Crystal record: Mg3Se2Te (P63mc)

Mg3Se2Te was built from Cd3Se2Te (P3m1; itself made from CdSe by substitution) by rearranging the Se and Te atoms into a pattern of space group P63mc, then replacing Cd by Mg.

How was it computed?
The geometry is from r2SCAN (VASP, 450 eV cutoff) under symmetry constraints. Single-point runs followed with mBJ (VASP). Values from PBEsol (GPAW) and the machine-learned potential PET-OMAD-S+D3(BJ) follow a separate relaxation.

Computing times, on virtual CPUs of a shared server
Method | k-points | One run
r2SCAN (VASP) | 7×7×1 | not given
PBEsol (GPAW) | 7×7×1 | 5.5 min on 2 CPUs
mBJ (VASP) | 7×7×1 | not given
PET-OMAD-S+D3(BJ) | n/a | under 1 s on 1 CPU
One run is the wall time to compute the 12-atom cell from scratch, at fixed geometry with those k-points, plus any analysis of its bands, orbitals and charges, which differs between methods.

Spin-orbit coupling is left out of the properties listed below, though the crystal holds Te.

Where are the atoms?
The crystal is hexagonal (P63mc). Its primitive cell in POSCAR format:
Mg3Se2Te
1.0
4.3331 0 0
-2.1666 3.7526 0
0 0 21.071
Se Te Mg
4 2 6
Direct
0 0 0.2882
0.6667 0.3333 0.1303
0.6667 0.3333 0.7882
0 0 0.6303
0.6667 0.3333 0.4564
0 0 0.9564
0 0 0.166
0.6667 0.3333 0.3234
0 0 0.5081
0.6667 0.3333 0.666
0 0 0.8234
0.6667 0.3333 0.0081

What does the calculation predict?
Property | r2SCAN | mBJ | PBEsol | PET-OMAD-S+D3(BJ)
Band gap (eV) | 2.36 | 2.93 | 1.68 | n/a
Formation energy (eV/atom) | −1.313 | n/a | −1.068 | −1.021
Volume per atom (Å³) | 28.55 | n/a | 28.38 | 27.37
Bulk modulus (GPa) | n/a | n/a | n/a | 45
Harmonic-mean electron mass (m_e) | 0.220 | 0.272 | 0.188 | n/a
Harmonic-mean hole mass (m_e) | 0.57 | 0.67 | 0.53 | n/a

In r2SCAN the gap is direct; the valence edge is mainly Te p; the conduction edge is mainly Se s and Mg s.

What is known of its stability?
At 0 K, PET-OMAD-S+D3(BJ) finds no imaginary vibration in a supercell of 48 atoms.